Relaxed structures from a DFT study of InAs (F-43m) with Ge on 3.7% of the In sites (6.6×10²⁰ cm⁻³); periodic array of neutral dopants, at the undoped r2SCAN+rVV10 lattice

They can include metastable forms, forms that only their symmetry keeps from distorting, and reference structures, such as a clean host or a free molecule. Many lattices were held, and may come from another functional.

A doped cell (GeIn26As27), relaxed in r2SCAN on the undoped crystal's lattice:
{"group": "F-43m", "cell": {"a": 18.247}, "sites": [["As", "4c", 0.25, 0.25, 0.25], ["As", "16e", 0.08, 0.08, 0.92], ["As", "16e", 0.0834, 0.0834, 0.5834], ["As", "24g", 0.0832, 0.25, 0.75], ["As", "48h", 0.0833, 0.0833, 0.2502], ["Ge", "4a", 0, 0, 0], ["In", "16e", 0.1667, 0.1667, 0.3333], ["In", "16e", 0.1668, 0.1668, 0.6668], ["In", "24f", 0, 0, 0.3336], ["In", "48h", 0.0004, 0.1661, 0.1661]]}
